Relaxed structures: HfTaSi2C4

The amount of N in HfTaSi2C4 was varied, by putting it in place of one C atom (next to 3 Hf and 1 Ta) in cells of 32 and 8 atoms. In each cell the atoms and the lattice relaxed.

HfTaSi2C4 (P3m1), relaxed in vdW-DF3-opt2 (Quantum ESPRESSO):
{"group": "P3m1", "cell": {"a": 3.269, "c": 10.967}, "sites": [["C", "1a", 0, 0, 0.5108], ["C", "1a", 0, 0, 0.998], ["C", "1b", "1/3", "2/3", 0.2241], ["C", "1c", "2/3", "1/3", 0.7737], ["Hf", "1b", "1/3", "2/3", 0.4284], ["Si", "1a", 0, 0, 0.1755], ["Si", "1c", "2/3", "1/3", 0.946], ["Ta", "1a", 0, 0, 0.6954]]}

HfTaSi2C4 (P3m1), relaxed in r2SCAN+SOC (our DFT code):
{"group": "P3m1", "cell": {"a": 3.268, "c": 10.928}, "sites": [["C", "1a", 0, 0, 0.5105], ["C", "1a", 0, 0, 0.9978], ["C", "1b", "1/3", "2/3", 0.2242], ["C", "1c", "2/3", "1/3", 0.7734], ["Hf", "1b", "1/3", "2/3", 0.4295], ["Si", "1a", 0, 0, 0.1751], ["Si", "1c", "2/3", "1/3", 0.9456], ["Ta", "1a", 0, 0, 0.6959]]}

HfTaSi2C4 (P3m1), relaxed in HSE06 (our DFT code):
{"group": "P3m1", "cell": {"a": 3.271, "c": 10.9}, "sites": [["C", "1a", 0, 0, 0.5111], ["C", "1a", 0, 0, 0.9973], ["C", "1b", "1/3", "2/3", 0.2237], ["C", "1c", "2/3", "1/3", 0.7729], ["Hf", "1b", "1/3", "2/3", 0.4299], ["Si", "1a", 0, 0, 0.1748], ["Si", "1c", "2/3", "1/3", 0.9457], ["Ta", "1a", 0, 0, 0.6966]]}

N substituting for C (next to 3 Hf and 1 Ta) in HfTaSi2C4 (P3m1), 6.25% N, relaxed in r2SCAN (our DFT code):
{"group": "P3m1", "cell": {"a": 6.524, "c": 10.938}, "sites": [["C", "1a", 0, 0, 0.999], ["C", "1b", "1/3", "2/3", 0.7739], ["C", "1c", "2/3", "1/3", 0.2229], ["C", "3d", 0.0001, 0.5001, 0.5098], ["C", "3d", 0.0004, 0.5002, 0.9982], ["C", "3d", 0.1668, 0.3337, 0.2253], ["C", "3d", 0.3296, 0.1648, 0.7737], ["Hf", "1c", "2/3", "1/3", 0.4271], ["Hf", "3d", 0.1655, 0.331, 0.4302], ["N", "1a", 0, 0, 0.5083], ["Si", "1a", 0, 0, 0.1755], ["Si", "1b", "1/3", "2/3", 0.9455], ["Si", "3d", 0.3329, 0.1665, 0.9457], ["Si", "3d", 0.5002, 0.0003, 0.1751], ["Ta", "1a", 0, 0, 0.6933], ["Ta", "3d", 0.0003, 0.5001, 0.6961]]}

N substituting for C (next to 3 Hf and 1 Ta) in HfTaSi2C4 (P3m1), 6.25% N, relaxed in PBEsol (our DFT code):
{"group": "P3m1", "cell": {"a": 6.495, "c": 10.92}, "sites": [["C", "1a", 0, 0, 0.9992], ["C", "1b", "1/3", "2/3", 0.7738], ["C", "1c", "2/3", "1/3", 0.223], ["C", "3d", 0.0003, 0.5002, 0.9982], ["C", "3d", 0.0005, 0.5003, 0.5102], ["C", "3d", 0.1669, 0.3338, 0.2251], ["C", "3d", 0.3292, 0.1646, 0.7739], ["Hf", "1c", "2/3", "1/3", 0.4266], ["Hf", "3d", 0.1654, 0.3307, 0.429], ["N", "1a", 0, 0, 0.5087], ["Si", "1a", 0, 0, 0.1761], ["Si", "1b", "1/3", "2/3", 0.9458], ["Si", "3d", 0.3329, 0.1664, 0.9463], ["Si", "3d", 0.5001, 0.0003, 0.1757], ["Ta", "1a", 0, 0, 0.6926], ["Ta", "3d", 0.5001, 0.0003, 0.6958]]}

N substituting for C (next to 3 Hf and 1 Ta) in HfTaSi2C4 (P3m1), 6.25% N, relaxed in vdW-DF3-opt2 (Quantum ESPRESSO):
{"group": "P3m1", "cell": {"a": 6.52, "c": 10.975}, "sites": [["C", "1a", 0, 0, 0.9994], ["C", "1b", "1/3", "2/3", 0.7738], ["C", "1c", "2/3", "1/3", 0.2231], ["C", "3d", 0.0003, 0.5002, 0.9984], ["C", "3d", 0.0005, 0.5002, 0.5102], ["C", "3d", 0.1669, 0.3338, 0.2253], ["C", "3d", 0.3291, 0.1646, 0.7741], ["Hf", "1c", "2/3", "1/3", 0.4265], ["Hf", "3d", 0.1654, 0.3308, 0.429], ["N", "1a", 0, 0, 0.5083], ["Si", "1a", 0, 0, 0.176], ["Si", "1b", "1/3", "2/3", 0.9457], ["Si", "3d", 0.3328, 0.1664, 0.9462], ["Si", "3d", 0.5001, 0.0003, 0.1756], ["Ta", "1a", 0, 0, 0.6925], ["Ta", "3d", 0.5002, 0.0004, 0.6955]]}

N substituting for C (next to 3 Hf and 1 Ta) in HfTaSi2C4 (P3m1), 6.25% N, relaxed in r2SCAN+SOC (our DFT code):
{"group": "P3m1", "cell": {"a": 6.52, "c": 10.936}, "sites": [["C", "1a", 0, 0, 0.9991], ["C", "1b", "1/3", "2/3", 0.7738], ["C", "1c", "2/3", "1/3", 0.2232], ["C", "3d", 0.0003, 0.5002, 0.5095], ["C", "3d", 0.0004, 0.5002, 0.9983], ["C", "3d", 0.1668, 0.3336, 0.2255], ["C", "3d", 0.3298, 0.1649, 0.7737], ["Hf", "1c", "2/3", "1/3", 0.4273], ["Hf", "3d", 0.1654, 0.3309, 0.4302], ["N", "1a", 0, 0, 0.5082], ["Si", "1a", 0, 0, 0.1756], ["Si", "1b", "1/3", "2/3", 0.9455], ["Si", "3d", 0.3329, 0.1665, 0.9458], ["Si", "3d", 0.5002, 0.0004, 0.1753], ["Ta", "1a", 0, 0, 0.6933], ["Ta", "3d", 0.0001, 0.5001, 0.6958]]}

N substituting for C (next to 3 Hf and 1 Ta) in HfTaSi2C4 (P3m1), 6.25% N, relaxed in HSE06 (our DFT code):
{"group": "P3m1", "cell": {"a": 6.523, "c": 10.911}, "sites": [["C", "1a", 0, 0, 0.9987], ["C", "1b", "1/3", "2/3", 0.7736], ["C", "1c", "2/3", "1/3", 0.2225], ["C", "3d", 0.0004, 0.5002, 0.998], ["C", "3d", 0.1668, 0.3336, 0.2251], ["C", "3d", 0.3297, 0.1648, 0.7733], ["C", "3d", 0.5001, 0.0003, 0.5101], ["Hf", "1c", "2/3", "1/3", 0.4272], ["Hf", "3d", 0.1656, 0.3311, 0.4308], ["N", "1a", 0, 0, 0.5083], ["Si", "1a", 0, 0, 0.1751], ["Si", "1b", "1/3", "2/3", 0.9458], ["Si", "3d", 0.3329, 0.1665, 0.9459], ["Si", "3d", 0.5002, 0.0003, 0.1749], ["Ta", "1a", 0, 0, 0.6935], ["Ta", "3d", 0.0006, 0.5003, 0.6964]]}

N substituting for C (next to 3 Hf and 1 Ta) in HfTaSi2C4 (P3m1), 25% N, relaxed in r2SCAN (our DFT code):
8
Lattice="3.2357 0 0 -1.6178 2.8022 0 0 0 10.9616" pbc="T T T"
Si 0 0 1.921
C 0 1.868 2.473
Hf 0 1.868 4.704
N 0 0 5.579
Ta 0 0 7.601
C 1.618 0.934 8.491
Si 1.618 0.934 10.37
C 0 0 10.951

N substituting for C (next to 3 Hf and 1 Ta) in HfTaSi2C4 (P3m1), 25% N, relaxed in PBEsol (our DFT code):
8
Lattice="3.2237 0 0 -1.6118 2.7918 0 0 0 10.9372" pbc="T T T"
Si 0 0 1.924
C 0 1.861 2.468
Hf 0 1.861 4.685
N 0 0 5.568
Ta 0 0 7.58
C 1.612 0.931 8.47
Si 1.612 0.931 10.352
C 0 0 10.927

N substituting for C (next to 3 Hf and 1 Ta) in HfTaSi2C4 (P3m1), 25% N, relaxed in vdW-DF3-opt2 (Quantum ESPRESSO):
8
Lattice="3.2348 0 0 -1.6174 2.8014 0 0 0 10.9976" pbc="T T T"
Si 0 0 1.933
C 0 1.868 2.482
Hf 0 1.868 4.708
N 0 0 5.597
Ta 0 0 7.621
C 1.617 0.934 8.52
Si 1.617 0.934 10.408
C 0 0 10.99

N substituting for C (next to 3 Hf and 1 Ta) in HfTaSi2C4 (P3m1), 25% N, relaxed in r2SCAN+SOC (our DFT code):
8
Lattice="3.2341 0 0 -1.617 2.8008 0 0 0 10.9595" pbc="T T T"
Si 0 0 1.922
C 0 1.867 2.474
Hf 0 1.867 4.703
N 0 0 5.575
Ta 0 0 7.598
C 1.617 0.934 8.489
Si 1.617 0.934 10.368
C 0 0 10.95

N substituting for C (next to 3 Hf and 1 Ta) in HfTaSi2C4 (P3m1), 25% N, relaxed in HSE06 (our DFT code):
8
Lattice="3.2348 0 0 -1.6174 2.8014 0 0 0 10.9327" pbc="T T T"
Si 0 0 1.913
C 0 1.868 2.465
Hf 0 1.868 4.697
N 0 0 5.566
Ta 0 0 7.581
C 1.617 0.934 8.465
Si 1.617 0.934 10.344
C 0 0 10.921
